K3WS4 (I-43m)

The starting structure is a calculated one, made by putting other elements into a structure from the Materials Project or the Crystallography Open Database and relaxing it with the learned potential PET-OMat.

Our DFT code relaxed the cell in r2SCAN, with our DFT code's soft PAW datasets, plane waves to 500 eV, Gaussian smearing of 0.1 eV. That geometry also served for the hybrid HSE06 (our DFT code). A copy was also relaxed with PBEsol (our DFT code) and the machine-learned potential MACE-MPA-0.

Computing times, on virtual CPUs of a shared AMD EPYC server
Method | k-points | One run
r2SCAN (our DFT code) | 7×7×7 | 63 s on 1 CPU
r2SCAN (VASP) | 7×7×7 | not given
PBEsol (our DFT code) | 7×7×7 | 32 s on 1 CPU
r2SCAN-L (VASP) | 7×7×7 | not given
r2SCAN+SOC (our DFT code) | 7×7×7 | 1.9 min on 1 CPU
TASK (VASP) | 7×7×7 | not given
HSE06 (our DFT code) | 7×7×7 | 2.1 min on 8 CPUs
MACE-MPA-0 | n/a | under 1 s on 1 CPU
One run is the wall time to compute the 8-atom cell from scratch, at fixed geometry with those k-points, plus any analysis of its bands, orbitals and charges, which differs between methods.

The formation energy's elemental references include the S8 molecule. HSE06 tends to make a metal's bands too wide and its moments too large, so a GGA is often nearer to measurement. The density of states is a broadened average over interpolated bands, and can be 20% or more from the value at the Fermi level itself.

data_K3WS4
_symmetry_space_group_name_H-M 'I-43m'
_symmetry_Int_Tables_number 217
_cell_length_a 7.695
_cell_length_b 7.695
_cell_length_c 7.695
_cell_angle_alpha 90
_cell_angle_beta 90
_cell_angle_gamma 90
loop_
_atom_site_label
_atom_site_fract_x
_atom_site_fract_y
_atom_site_fract_z
S1 0.3319 0.3319 0.3319
K1 0 0 0.5
W1 0 0 0

Formation energy (eV/atom): r2SCAN gives −1.145, PBEsol gives −0.951, MACE-MPA-0 gives −0.965
Volume per atom (Å³): r2SCAN gives 28.48, PBEsol gives 27.58, MACE-MPA-0 gives 30.33
Density of states at E_F (states/eV per atom): r2SCAN gives 0.69, HSE06 gives 0.59, PBEsol gives 0.63
Highest phonon at Γ (cm⁻¹): PBEsol gives 427, MACE-MPA-0 gives 391

It has no band gap in r2SCAN, and the states at the Fermi level are mainly W d and S p. It has none in HSE06 either. TASK in the program VASP disagrees on the density of states at E_F, giving 0.93 states/eV per atom.

At 0 K, PBEsol finds almost no stiffness against one strain.